Relaxed structures: La2O3

In La2O3, one La atom in 12 (site 2 of 3) was replaced by Sr or Y. All runs used one cell of 30 atoms, in which the atoms and the lattice relaxed.

La2O3 (R-3), relaxed in vdW-DF3-opt1 (Quantum ESPRESSO):
{"group": "R-3", "cell": {"a": 6.234, "c": 16.436}, "sites": [["La", "3a", 0, 0, 0], ["La", "3b", 0, 0, 0.5], ["La", "6c", 0, 0, 0.2091], ["O", "18f", 0.0196, 0.7218, 0.0987]]}

Sr substituting for La (site 2 of 3) in La2O3 (R-3), 1 in 12, spin-polarized, relaxed in r2SCAN (VASP):
{"group": "P-3", "cell": {"a": 6.265, "c": 16.712}, "sites": [["La", "1a", 0, 0, 0], ["La", "2c", 0, 0, 0.2069], ["La", "2d", "1/3", "2/3", 0.1239], ["La", "2d", "1/3", "2/3", 0.3317], ["La", "2d", "1/3", "2/3", 0.5398], ["La", "2d", "1/3", "2/3", 0.8341], ["O", "6g", 0.0197, 0.7212, 0.9022], ["O", "6g", 0.0361, 0.6485, 0.2326], ["O", "6g", 0.0528, 0.3815, 0.4299], ["Sr", "1b", 0, 0, 0.5]]}

Sr substituting for La (site 2 of 3) in La2O3 (R-3), 1 in 12, spin-polarized, relaxed in PBEsol (GPAW):
{"group": "P-3", "cell": {"a": 6.226, "c": 16.629}, "sites": [["La", "1a", 0, 0, 0], ["La", "2c", 0, 0, 0.2063], ["La", "2d", "1/3", "2/3", 0.125], ["La", "2d", "1/3", "2/3", 0.3323], ["La", "2d", "1/3", "2/3", 0.5392], ["La", "2d", "1/3", "2/3", 0.8341], ["O", "6g", 0.0202, 0.7229, 0.9017], ["O", "6g", 0.0372, 0.6479, 0.2321], ["O", "6g", 0.0541, 0.3823, 0.4302], ["Sr", "1b", 0, 0, 0.5]]}

Y substituting for La (site 2 of 3) in La2O3 (R-3), 1 in 12, relaxed in r2SCAN (VASP):
{"group": "P-3", "cell": {"a": 6.209, "c": 16.553}, "sites": [["La", "1a", 0, 0, 0], ["La", "2c", 0, 0, 0.2114], ["La", "2d", "1/3", "2/3", 0.1258], ["La", "2d", "1/3", "2/3", 0.3358], ["La", "2d", "1/3", "2/3", 0.5427], ["La", "2d", "1/3", "2/3", 0.8326], ["O", "6g", 0.0196, 0.7218, 0.9008], ["O", "6g", 0.0349, 0.6457, 0.2371], ["O", "6g", 0.0555, 0.3539, 0.4336], ["Y", "1b", 0, 0, 0.5]]}

Y substituting for La (site 2 of 3) in La2O3 (R-3), 1 in 12, relaxed in PBEsol (GPAW):
{"group": "P-3", "cell": {"a": 6.169, "c": 16.488}, "sites": [["La", "1a", 0, 0, 0], ["La", "2c", 0, 0, 0.2104], ["La", "2d", "1/3", "2/3", 0.1267], ["La", "2d", "1/3", "2/3", 0.3359], ["La", "2d", "1/3", "2/3", 0.5418], ["La", "2d", "1/3", "2/3", 0.8324], ["O", "6g", 0.0202, 0.7236, 0.9002], ["O", "6g", 0.0363, 0.6454, 0.2366], ["O", "6g", 0.0571, 0.3547, 0.4341], ["Y", "1b", 0, 0, 0.5]]}

Y substituting for La (site 2 of 3) in La2O3 (R-3), 1 in 12, relaxed in vdW-DF3-opt1 (Quantum ESPRESSO):
{"group": "P-3", "cell": {"a": 6.178, "c": 16.4}, "sites": [["La", "1a", 0, 0, 0], ["La", "2c", 0, 0, 0.212], ["La", "2d", "1/3", "2/3", 0.1253], ["La", "2d", "1/3", "2/3", 0.3359], ["La", "2d", "1/3", "2/3", 0.5434], ["La", "2d", "1/3", "2/3", 0.8325], ["O", "6g", 0.0202, 0.7227, 0.9005], ["O", "6g", 0.0352, 0.6452, 0.237], ["O", "6g", 0.0558, 0.354, 0.4336], ["Y", "1b", 0, 0, 0.5]]}
